Crystal record: PtCoAl3 (P21/m)

This crystal was built from PtNiAl3 (P21/m; itself made from Pt2Al3 by substitution) by replacing Ni by Co.

Method
VASP relaxed the cell in r2SCAN, with PBE PAW potentials (Al, Co, Pt), a 450 eV cutoff, Gaussian smearing of 0.1 eV. A copy was also relaxed with the machine-learned potential PET-OMat-S.

Computing times, on virtual CPUs of a shared Intel Xeon server
Method | k-points | One run
r2SCAN (VASP) | 6×7×4 | 3.7 min on 2 CPUs
PET-OMat-S | n/a | under 1 s on 1 CPU
One run is the wall time to compute the 10-atom cell from scratch, at fixed geometry with those k-points, plus any analysis of its bands, orbitals and charges, which differs between methods.

The properties listed below are for a state with no moment on Co. The density of states is a broadened average over interpolated bands, and can be 20% or more from the value at the Fermi level itself.

Structure
data_PtCoAl3
_symmetry_space_group_name_H-M 'P21/m'
_symmetry_Int_Tables_number 11
_cell_length_a 5.046
_cell_length_b 4.081
_cell_length_c 7.115
_cell_angle_alpha 90
_cell_angle_beta 90.08
_cell_angle_gamma 90
loop_
_atom_site_label
_atom_site_fract_x
_atom_site_fract_y
_atom_site_fract_z
Al1 0.0082 0.75 0.7336
Al2 0.6464 0.25 0.5687
Al3 0.3518 0.25 0.8978
Co1 0.1474 0.25 0.5823
Pt1 0.1635 0.75 0.0867

Stability
At 0 K, PET-OMat-S finds no imaginary vibration in a supercell of 40 atoms.

Properties
Method | Formation energy (eV/atom) | Volume per atom (Å³) | Bulk modulus (GPa) | Density of states within 0.4 eV of E_F (states/eV per atom)
r2SCAN | −0.723 | 14.65 | n/a | 0.50
PET-OMat-S | −0.710 | 15.01 | 140 | n/a

It has no band gap in r2SCAN, and the states at the Fermi level are mainly Co d. The force field EAM has no result, as it relaxes the crystal to another structure.